Crystal record: Rb2CrMnF10 (Pmc21)

The starting structure is that of RbCrF5 (Pmc21), with the Cr on one of its sites replaced by Mn.

Method
VASP relaxed the atoms and the lattice in PBE+U, with PBE PAW potentials (F, Cr_pv, Mn_pv, Rb_sv), a 520 eV cutoff, Gaussian smearing of 0.05 eV, U = 3.7 eV on Cr d, U = 3.9 eV on Mn d and 4×3×2 k-points along the computed cell's own vectors. r2SCAN was run once at that geometry, with no U, from the same starting spins. Its potential for Cr has the 3p shell in the core. The spins are collinear and spin–orbit coupling is left out, so no moment has an orbital part. An atom's moment is the part within a sphere round it, so the atoms' moments needn't add up to the cell's. In a test, such moments on V to Ni lay typically 0.2 to 0.4 μB from measured ordered moments. In a test, a search of spin orders like the one below ended with antiparallel spins for three in four known antiferromagnets, and with parallel ones for seven in eight ferromagnets.

Computing times, on virtual CPUs of a shared Intel Xeon server
Method | k-points | Work | Runs | Total CPU time
PBE+U (VASP) | 4×3×2 | 1 cell of 28 atoms, relaxed | 8 | 9.5 h
r2SCAN (VASP) | 4×3×2 | 1 cell of 28 atoms, fixed geometry | 1 | 2.8 h
A total includes any relaxation, mostly from another method's geometry, and further runs for band edges, spin states, other properties or references, whose cells and meshes can differ.

The PBE+U formation energy is against the pure elements, each relaxed by the same method but with no U on Cr or Mn. It includes the fitted corrections of Wang et al. (2021) that the Materials Project uses: −0.462 eV for each F, −1.999 eV for each Cr and −1.668 eV for each Mn. In a test on known compounds, such values lay typically 0.05 eV per atom from measured enthalpies, and over 0.18 in one case of ten. It doesn't show whether the crystal is stable against other compounds.

Structure
The crystal is orthorhombic (Pmc21). Its 28-atom cell in JSON:
{"lattice_angstrom": [[5.5276, 0.0, 0.0], [0.0, 7.8477, 0.0], [0.0, 0.0, 10.8447]], "species": ["F", "F", "F", "F", "F", "F", "F", "F", "F", "F", "F", "F", "F", "F", "F", "F", "F", "F", "F", "F", "Cr", "Cr", "Mn", "Mn", "Rb", "Rb", "Rb", "Rb"], "fractional": [[0.2678, 0.551, 0.9205], [0.7564, 0.6896, 0.2441], [0.2329, 0.0277, 0.2334], [0.7564, 0.3104, 0.7441], [0.5, 0.2557, 0.9462], [0.7671, 0.9723, 0.7334], [0.5, 0.5748, 0.708], [0.2329, 0.9723, 0.7334], [0.0, 0.8429, 0.0759], [0.7671, 0.0277, 0.2334], [0.5, 0.4252, 0.208], [0.7322, 0.449, 0.4205], [0.2436, 0.6896, 0.2441], [0.0, 0.8723, 0.4094], [0.0, 0.1571, 0.5759], [0.2436, 0.3104, 0.7441], [0.0, 0.1277, 0.9094], [0.2678, 0.449, 0.4205], [0.5, 0.7443, 0.4462], [0.7322, 0.551, 0.9205], [0.5, 0.5671, 0.3404], [0.5, 0.4329, 0.8404], [0.0, 0.8672, 0.2424], [0.0, 0.1328, 0.7424], [0.5, 0.8941, 0.9768], [0.5, 0.1059, 0.4768], [0.0, 0.3541, 0.1163], [0.0, 0.6459, 0.6163]]}

Spin moments in μB, in the same order of atoms:
PBE+U: 0.00 0.01 0.01 −0.01 0.02 −0.01 0.02 −0.01 −0.01 0.01 −0.02 0.00 0.01 −0.02 0.01 −0.01 0.02 0.00 −0.02 0.00 2.01 −2.01 −2.95 2.95 0.00 0.00 0.00 0.00
r2SCAN: −0.02 0.00 −0.02 0.00 0.02 0.02 0.02 0.02 −0.04 −0.02 −0.02 0.02 0.00 −0.05 0.04 0.00 0.05 0.02 −0.02 −0.02 1.96 −1.96 −2.79 2.79 0.00 0.00 0.00 0.00

Results
Property | Method and value
Net spin moment of the 28-atom cell | PBE+U gives 0.00 μB, r2SCAN gives 0.00 μB
Formation energy | PBE+U gives −2.835 eV/atom
Volume | PBE+U gives 16.80 Å³ per atom

In PBE+U the state given has antiparallel spins that cancel, and a gap at the computed k-points. Its spins started with sizes of 4 μB on Cr and 5 μB on Mn. The crystal was first relaxed from a start with parallel spins, and two other patterns of signs were then tried at that geometry. The lower lay 1 meV per atom of Cr or Mn below the first state, so it was relaxed in its turn and is the one given. The first had parallel spins, with a net moment of 10.00 μB for this cell. So small a difference leaves the true order open. The relaxation kept the symmetry of the atoms and their starting spins. Any distortions of under 0.02 Å were then averaged out.